Relaxed structures: SnSSe

In a sheet of SnSSe, a fraction x of the Se atoms was replaced by Te. Every composition used one cell of 9 atoms with 3 of these sites, and the atoms and the in-plane lattice relaxed.

A sheet of Sn3S3TeSe2, relaxed in PBE (VASP):
9
Lattice="0 6.6359 0 -5.7469 -3.318 0 0 0 16.1328" pbc="T T F"
Te 0 2.212 6.314
Se -1.916 -1.106 6.573
Se -3.831 2.212 6.573
Sn -3.804 0.016 8.173
Sn -1.943 3.334 8.173
Sn 0 6.605 8.173
S -3.842 -2.206 9.619
S -1.905 1.112 9.619
S 0 4.412 9.619

A sheet of Sn3S3Te2Se, relaxed in PBE (VASP):
9
Lattice="0 6.7149 0 -5.8152 -3.3574 0 0 0 16.1773" pbc="T T F"
Te -3.877 2.238 6.376
Te 0 2.238 6.376
Se -1.938 -1.119 6.636
Sn -3.845 -0.018 8.225
Sn -0.031 -0.018 8.225
Sn -1.938 3.394 8.225
S -3.889 -2.246 9.659
S -5.803 1.112 9.659
S -1.938 1.134 9.659

A sheet of SnSTe, relaxed in PBE (VASP):
9
Lattice="0 6.7443 0 -5.8407 -3.3721 0 0 0 16.2218" pbc="T T F"
Te -1.947 -1.124 6.399
Te -3.894 2.248 6.399
Te 0 2.248 6.399
Sn -3.894 0 8.297
Sn 0 0 8.297
Sn -1.947 3.372 8.297
S -3.894 -2.248 9.719
S -1.947 1.124 9.719
S 0 4.496 9.719
